Relaxed structures: MnTe

In MnTe, every Mn atom was replaced by Cr, Zn or Cd. Each began in the structure of MnTe, and the atoms and the lattice relaxed within its symmetry.

MnTe (P63/mmc), spin-polarized, relaxed in PBE (Quantum ESPRESSO):
{"group": "P6_3/mmc", "cell": {"a": 4.108, "c": 6.452}, "sites": [["Mn", "2a", 0, 0, 0], ["Te", "2c", "1/3", "2/3", 0.25]]}

ZnTe (P63/mmc), held on the lattice of MnTe, relaxed in PBE (Quantum ESPRESSO):
{"group": "P6_3/mmc", "cell": {"a": 4.108, "c": 6.448}, "sites": [["Te", "2c", "1/3", "2/3", 0.25], ["Zn", "2a", 0, 0, 0]]}
